Relaxed structures: BaSr2MgSi2O8

In BaSr2MgSi2O8, every Mg atom was replaced by Co, Ni or Zn. Each began in the structure of BaSr2MgSi2O8, and the atoms and the lattice relaxed within its symmetry.

BaSr2MgSi2O8 (P-3m1), relaxed in vdW-DF3-opt2 (Quantum ESPRESSO):
{"group": "P-3m1", "cell": {"a": 5.501, "c": 7.029}, "sites": [["Ba", "1a", 0, 0, 0], ["Mg", "1b", 0, 0, 0.5], ["O", "2d", "1/3", "2/3", 0.0023], ["O", "6i", 0.1743, 0.3486, 0.6775], ["Si", "2d", "1/3", "2/3", 0.7724], ["Sr", "2d", "1/3", "2/3", 0.3399]]}

BaSr2MgSi2O8 (P-3m1), relaxed in PBEsol+U (VASP):
{"group": "P-3m1", "cell": {"a": 5.479, "c": 6.995}, "sites": [["Ba", "1a", 0, 0, 0], ["Mg", "1b", 0, 0, 0.5], ["O", "2d", "1/3", "2/3", 0.0032], ["O", "6i", 0.1739, 0.3478, 0.6781], ["Si", "2d", "1/3", "2/3", 0.773], ["Sr", "2d", "1/3", "2/3", 0.3402]]}

BaSr2MgSi2O8 (P-3m1), relaxed in r2SCAN+rVV10 (our DFT code):
{"group": "P-3m1", "cell": {"a": 5.471, "c": 6.998}, "sites": [["Ba", "1a", 0, 0, 0], ["Mg", "1b", 0, 0, 0.5], ["O", "2d", "1/3", "2/3", 0.0002], ["O", "6i", 0.1747, 0.3493, 0.6774], ["Si", "2d", "1/3", "2/3", 0.7715], ["Sr", "2d", "1/3", "2/3", 0.3393]]}

BaSr2CoSi2O8 (P-3m1), spin-polarized, relaxed in PBEsol (our DFT code):
{"group": "P-3m1", "cell": {"a": 5.458, "c": 7.008}, "sites": [["Ba", "1a", 0, 0, 0], ["Co", "1b", 0, 0, 0.5], ["O", "2d", "1/3", "2/3", 0.005], ["O", "6i", 0.1735, 0.3471, 0.6814], ["Si", "2d", "1/3", "2/3", 0.7757], ["Sr", "2d", "1/3", "2/3", 0.3422]]}

BaSr2CoSi2O8 (P-3m1), spin-polarized, relaxed in r2SCAN (our DFT code):
{"group": "P-3m1", "cell": {"a": 5.498, "c": 7.039}, "sites": [["Ba", "1a", 0, 0, 0], ["Co", "1b", 0, 0, 0.5], ["O", "2d", "1/3", "2/3", 0.0009], ["O", "6i", 0.1752, 0.3504, 0.6805], ["Si", "2d", "1/3", "2/3", 0.7736], ["Sr", "2d", "1/3", "2/3", 0.3399]]}

BaSr2CoSi2O8 (P-3m1), spin-polarized, relaxed in PBEsol+U (VASP):
{"group": "P-3m1", "cell": {"a": 5.471, "c": 7.013}, "sites": [["Ba", "1a", 0, 0, 0], ["Co", "1b", 0, 0, 0.5], ["O", "2d", "1/3", "2/3", 0.0046], ["O", "6i", 0.1737, 0.3474, 0.6807], ["Si", "2d", "1/3", "2/3", 0.7751], ["Sr", "2d", "1/3", "2/3", 0.3418]]}

BaSr2CoSi2O8 (P-3m1), spin-polarized, relaxed in r2SCAN+rVV10 (our DFT code):
{"group": "P-3m1", "cell": {"a": 5.473, "c": 7.019}, "sites": [["Ba", "1a", 0, 0, 0], ["Co", "1b", 0, 0, 0.5], ["O", "2d", "1/3", "2/3", 0.0025], ["O", "6i", 0.1748, 0.3496, 0.6808], ["Si", "2d", "1/3", "2/3", 0.7746], ["Sr", "2d", "1/3", "2/3", 0.3413]]}

BaSr2CoSi2O8 (P-3m1), spin-polarized, relaxed in CAM-B3LYP (our DFT code) (doubtful: the result may have an error that comes from the set-up or the analysis):
{"group": "P-3m1", "cell": {"a": 5.517, "c": 7.068}, "sites": [["Ba", "1a", 0, 0, 0], ["Co", "1b", 0, 0, 0.5], ["O", "2d", "1/3", "2/3", 0.9982], ["O", "6i", 0.176, 0.352, 0.6813], ["Si", "2d", "1/3", "2/3", 0.7727], ["Sr", "2d", "1/3", "2/3", 0.3364]]}

BaSr2NiSi2O8 (P-3m1), spin-polarized, relaxed in PBEsol (our DFT code):
{"group": "P-3m1", "cell": {"a": 5.442, "c": 6.982}, "sites": [["Ba", "1a", 0, 0, 0], ["Ni", "1b", 0, 0, 0.5], ["O", "2d", "1/3", "2/3", 0.0033], ["O", "6i", 0.1728, 0.3456, 0.6796], ["Si", "2d", "1/3", "2/3", 0.7733], ["Sr", "2d", "1/3", "2/3", 0.3418]]}

BaSr2NiSi2O8 (P-3m1), spin-polarized, relaxed in r2SCAN (our DFT code):
{"group": "P-3m1", "cell": {"a": 5.476, "c": 7.017}, "sites": [["Ba", "1a", 0, 0, 0], ["Ni", "1b", 0, 0, 0.5], ["O", "2d", "1/3", "2/3", 0.9994], ["O", "6i", 0.1744, 0.3488, 0.6787], ["Si", "2d", "1/3", "2/3", 0.7714], ["Sr", "2d", "1/3", "2/3", 0.3397]]}

BaSr2NiSi2O8 (P-3m1), spin-polarized, relaxed in PBEsol+U (VASP):
{"group": "P-3m1", "cell": {"a": 5.443, "c": 6.983}, "sites": [["Ba", "1a", 0, 0, 0], ["Ni", "1b", 0, 0, 0.5], ["O", "2d", "1/3", "2/3", 0.0025], ["O", "6i", 0.1727, 0.3455, 0.6777], ["Si", "2d", "1/3", "2/3", 0.7721], ["Sr", "2d", "1/3", "2/3", 0.3415]]}

BaSr2NiSi2O8 (P-3m1), spin-polarized, relaxed in r2SCAN+rVV10 (our DFT code):
{"group": "P-3m1", "cell": {"a": 5.452, "c": 6.996}, "sites": [["Ba", "1a", 0, 0, 0], ["Ni", "1b", 0, 0, 0.5], ["O", "2d", "1/3", "2/3", 0.001], ["O", "6i", 0.174, 0.348, 0.6789], ["Si", "2d", "1/3", "2/3", 0.7724], ["Sr", "2d", "1/3", "2/3", 0.3411]]}

BaSr2NiSi2O8 (P-3m1), spin-polarized, relaxed in CAM-B3LYP (our DFT code):
{"group": "P-3m1", "cell": {"a": 5.496, "c": 7.022}, "sites": [["Ba", "1a", 0, 0, 0], ["Ni", "1b", 0, 0, 0.5], ["O", "2d", "1/3", "2/3", 0.9974], ["O", "6i", 0.1753, 0.3507, 0.6788], ["Si", "2d", "1/3", "2/3", 0.7705], ["Sr", "2d", "1/3", "2/3", 0.3372]]}

BaSr2ZnSi2O8 (P-3m1), relaxed in PBEsol (our DFT code):
{"group": "P-3m1", "cell": {"a": 5.484, "c": 6.996}, "sites": [["Ba", "1a", 0, 0, 0], ["O", "2d", "1/3", "2/3", 0.0055], ["O", "6i", 0.1743, 0.3485, 0.6814], ["Si", "2d", "1/3", "2/3", 0.7758], ["Sr", "2d", "1/3", "2/3", 0.3417], ["Zn", "1b", 0, 0, 0.5]]}

BaSr2ZnSi2O8 (P-3m1), relaxed in vdW-DF3-opt2 (Quantum ESPRESSO):
{"group": "P-3m1", "cell": {"a": 5.514, "c": 7.042}, "sites": [["Ba", "1a", 0, 0, 0], ["O", "2d", "1/3", "2/3", 0.0051], ["O", "6i", 0.1747, 0.3494, 0.6813], ["Si", "2d", "1/3", "2/3", 0.7759], ["Sr", "2d", "1/3", "2/3", 0.3419], ["Zn", "1b", 0, 0, 0.5]]}

BaSr2ZnSi2O8 (P-3m1), relaxed in PBEsol+U (VASP):
{"group": "P-3m1", "cell": {"a": 5.443, "c": 6.98}, "sites": [["Ba", "1a", 0, 0, 0], ["O", "2d", "1/3", "2/3", 0.0025], ["O", "6i", 0.1727, 0.3454, 0.677], ["Si", "2d", "1/3", "2/3", 0.7719], ["Sr", "2d", "1/3", "2/3", 0.3415], ["Zn", "1b", 0, 0, 0.5]]}

BaSr2ZnSi2O8 (P-3m1), relaxed in r2SCAN+rVV10 (our DFT code):
{"group": "P-3m1", "cell": {"a": 5.482, "c": 7.009}, "sites": [["Ba", "1a", 0, 0, 0], ["O", "2d", "1/3", "2/3", 0.0027], ["O", "6i", 0.175, 0.35, 0.6805], ["Si", "2d", "1/3", "2/3", 0.7745], ["Sr", "2d", "1/3", "2/3", 0.3412], ["Zn", "1b", 0, 0, 0.5]]}

BaSr2ZnSi2O8 (P-3m1), relaxed in CAM-B3LYP (our DFT code):
{"group": "P-3m1", "cell": {"a": 5.525, "c": 7.034}, "sites": [["Ba", "1a", 0, 0, 0], ["O", "2d", "1/3", "2/3", 0.999], ["O", "6i", 0.1762, 0.3524, 0.6805], ["Si", "2d", "1/3", "2/3", 0.7725], ["Sr", "2d", "1/3", "2/3", 0.3374], ["Zn", "1b", 0, 0, 0.5]]}
